Relaxed structures: GeSSe

Biaxial strain was applied to GeSSe in the (0001) plane. Positive strain is tensile. The atoms and the rest of the lattice relaxed, so that the only stress is the imposed one.

GeSSe (P3m1), -0.8% biaxial strain in the (0001) plane, relaxed in PBE+D3(BJ) (GPAW):
{"group": "P3m1", "cell": {"a": 3.477, "c": 5.871}, "sites": [["Ge", "1c", "2/3", "1/3", 0.0085], ["S", "1a", 0, 0, 0.2452], ["Se", "1b", "1/3", "2/3", 0.7464]]}

GeSSe (P3m1), -1.6% biaxial strain in the (0001) plane, relaxed in PBE+D3(BJ) (GPAW):
{"group": "P3m1", "cell": {"a": 3.449, "c": 5.917}, "sites": [["Ge", "1c", "2/3", "1/3", 0.0086], ["S", "1a", 0, 0, 0.2443], ["Se", "1b", "1/3", "2/3", 0.747]]}

GeSSe (P3m1), -2.4% biaxial strain in the (0001) plane, relaxed in PBE+D3(BJ) (GPAW):
{"group": "P3m1", "cell": {"a": 3.421, "c": 5.963}, "sites": [["Ge", "1c", "2/3", "1/3", 0.0094], ["S", "1a", 0, 0, 0.2441], ["Se", "1b", "1/3", "2/3", 0.7465]]}

GeSSe (P3m1), -2.4% biaxial strain in the (0001) plane, other dimensions held, relaxed in PBE+D3(BJ) (GPAW):
{"group": "P3m1", "cell": {"a": 3.421, "c": 5.829}, "sites": [["Ge", "1c", "2/3", "1/3", 0.0092], ["S", "1a", 0, 0, 0.249], ["Se", "1b", "1/3", "2/3", 0.7418]]}
